Tetragonal Co5Cu2Al7 from first principles

The starting structure is that of CoAl (Pm-3m), with 2/7 of the Co replaced by Cu in one ordered arrangement.

The geometry is from PBEsol (VASP, 500 eV cutoff) under symmetry constraints. Values from the machine-learned potential MACE-MPA-0 follow a separate relaxation.

Computing times, on virtual CPUs of a shared Intel Xeon server
Method | k-points | One run
PBEsol (VASP) | 11×11×2 | 55 s on 6 CPUs
r2SCAN (VASP) | 11×11×2 | 16 min on 2 CPUs
MACE-MPA-0 | n/a | under 1 s on 1 CPU
One run is the wall time to compute the 14-atom cell from scratch, at fixed geometry with those k-points, plus any analysis of its bands, orbitals and charges, which differs between methods.

The properties listed below are for a state with no moment on Co. The density of states is a broadened average over interpolated bands, and can be 20% or more from the value at the Fermi level itself.

Method | Formation energy (eV/atom) | Volume per atom (Å³) | Bulk modulus (GPa) | Density of states within 0.4 eV of E_F (states/eV per atom)
PBEsol | −0.518 | 11.71 | n/a | 0.42
MACE-MPA-0 | −0.496 | 11.96 | 170 | n/a

It has no band gap in PBEsol, and the states at the Fermi level are mainly Co d. The force field EAM has no result, as it relaxes the parent to another structure.

At 0 K, MACE-MPA-0 finds no imaginary vibration in a supercell of 56 atoms.

{"space_group": "P4/mmm (No. 123)", "abc_angstrom": [2.824, 2.824, 20.55], "angles": [90, 90, 90], "sites": [["Al", "2g", 0, 0, 0.1378], ["Al", "1a", 0, 0, 0], ["Al", "2g", 0, 0, 0.2931], ["Al", "2g", 0, 0, 0.4309], ["Co", "2h", 0.5, 0.5, 0.0698], ["Co", "2h", 0.5, 0.5, 0.3614], ["Co", "1d", 0.5, 0.5, 0.5], ["Cu", "2h", 0.5, 0.5, 0.2155]]}